Relaxed structures: Ca

The crystal structure of Ca was changed from fcc to bcc or hcp. The composition was held, and the atoms and the lattice relaxed within each structure's symmetry.

Ca (Fm-3m), relaxed in r2SCAN (VASP):
{"group": "Fm-3m", "cell": {"a": 5.575}, "sites": [["Ca", "4a", 0, 0, 0]]}

Ca (Fm-3m), relaxed in OFR2 (VASP):
{"group": "Fm-3m", "cell": {"a": 5.488}, "sites": [["Ca", "4a", 0, 0, 0]]}

Ca (Im-3m), unstable to distortion according to a learned potential, relaxed in r2SCAN (VASP):
{"group": "Im-3m", "cell": {"a": 4.43}, "sites": [["Ca", "2a", 0, 0, 0]]}

Ca (Im-3m), unstable to distortion according to a learned potential, relaxed in LDA (VASP):
{"group": "Im-3m", "cell": {"a": 4.215}, "sites": [["Ca", "2a", 0, 0, 0]]}
